Relaxed structures: CuGaS2

In CuGaS2, a fraction x of the Ga atoms was replaced by Al. Every composition used one cell of 12 atoms with 3 of these sites, and the atoms and the lattice relaxed.

CuGaS2 (started in R-3m), relaxed in LDA+U (VASP):
{"group": "C2/m", "cell": {"a": 6.139, "b": 3.544, "c": 7.079, "beta": 106.82}, "sites": [["Cu", "2a", 0, 0, 0], ["Ga", "2d", 0, 0.5, 0.5], ["S", "4i", 0.1028, 0, 0.3086]]}

CuGaS2 (R-3m), relaxed in LDA (CP2K):
{"group": "R-3m", "cell": {"a": 3.549, "c": 20.429}, "sites": [["Cu", "3a", 0, 0, 0], ["Ga", "3b", 0, 0, 0.5], ["S", "6c", 0, 0, 0.1032]]}

Cu3AlGa2S6 (C2/m), relaxed in PBEsol (our DFT code):
{"group": "C2/m", "cell": {"a": 6.169, "b": 10.684, "c": 7.118, "beta": 106.72}, "sites": [["Al", "2d", 0, 0.5, 0.5], ["Cu", "2a", 0, 0, 0], ["Cu", "4g", 0, 0.339, 0], ["Ga", "4h", 0, 0.1664, 0.5], ["S", "4i", 0.108, 0, 0.3098], ["S", "8j", 0.1014, 0.3358, 0.3101]]}

Cu3AlGa2S6 (C2/m), relaxed in r2SCAN (our DFT code):
{"group": "C2/m", "cell": {"a": 6.201, "b": 10.742, "c": 7.154, "beta": 106.83}, "sites": [["Al", "2d", 0, 0.5, 0.5], ["Cu", "2a", 0, 0, 0], ["Cu", "4g", 0, 0.3372, 0], ["Ga", "4h", 0, 0.1665, 0.5], ["S", "4i", 0.1078, 0, 0.3103], ["S", "8j", 0.1011, 0.3357, 0.3105]]}

Cu3AlGa2S6 (C2/m), relaxed in LDA+U (VASP):
{"group": "C2/m", "cell": {"a": 6.112, "b": 10.586, "c": 7.067, "beta": 106.74}, "sites": [["Al", "2d", 0, 0.5, 0.5], ["Cu", "2a", 0, 0, 0], ["Cu", "4g", 0, 0.3368, 0], ["Ga", "4h", 0, 0.1665, 0.5], ["S", "4i", 0.1071, 0, 0.3091], ["S", "8j", 0.1012, 0.3354, 0.3093]]}

Cu3AlGa2S6 (C2/m), relaxed in LDA (CP2K):
{"group": "C2/m", "cell": {"a": 6.111, "b": 10.588, "c": 7.099, "beta": 106.72}, "sites": [["Al", "2d", 0, 0.5, 0.5], ["Cu", "2a", 0, 0, 0], ["Cu", "4g", 0, 0.3432, 0], ["Ga", "4h", 0, 0.1661, 0.5], ["S", "4i", 0.108, 0, 0.3099], ["S", "8j", 0.1009, 0.3362, 0.3105]]}

Cu3Al2GaS6 (C2/m), relaxed in PBEsol (our DFT code):
{"group": "C2/m", "cell": {"a": 6.134, "b": 10.622, "c": 7.107, "beta": 106.63}, "sites": [["Al", "4h", 0, 0.1669, 0.5], ["Cu", "2a", 0, 0, 0], ["Cu", "4g", 0, 0.3287, 0], ["Ga", "2d", 0, 0.5, 0.5], ["S", "4i", 0.0995, 0, 0.3109], ["S", "8j", 0.1062, 0.3309, 0.3107]]}

Cu3Al2GaS6 (C2/m), relaxed in r2SCAN (our DFT code):
{"group": "C2/m", "cell": {"a": 6.165, "b": 10.679, "c": 7.14, "beta": 106.73}, "sites": [["Al", "4h", 0, 0.1668, 0.5], ["Cu", "2a", 0, 0, 0], ["Cu", "4g", 0, 0.3297, 0], ["Ga", "2d", 0, 0.5, 0.5], ["S", "4i", 0.0992, 0, 0.3114], ["S", "8j", 0.106, 0.331, 0.3112]]}

Cu3Al2GaS6 (C2/m), relaxed in LDA+U (VASP):
{"group": "C2/m", "cell": {"a": 6.083, "b": 10.535, "c": 7.053, "beta": 106.63}, "sites": [["Al", "4h", 0, 0.1668, 0.5], ["Cu", "2a", 0, 0, 0], ["Cu", "4g", 0, 0.3303, 0], ["Ga", "2d", 0, 0.5, 0.5], ["S", "4i", 0.0996, 0, 0.31], ["S", "8j", 0.1056, 0.3313, 0.3098]]}

CuAlS2 (R-3m), relaxed in LDA+U (VASP):
{"group": "R-3m", "cell": {"a": 3.494, "c": 20.25}, "sites": [["Al", "3b", 0, 0, 0.5], ["Cu", "3a", 0, 0, 0], ["S", "6c", 0, 0, 0.1035]]}
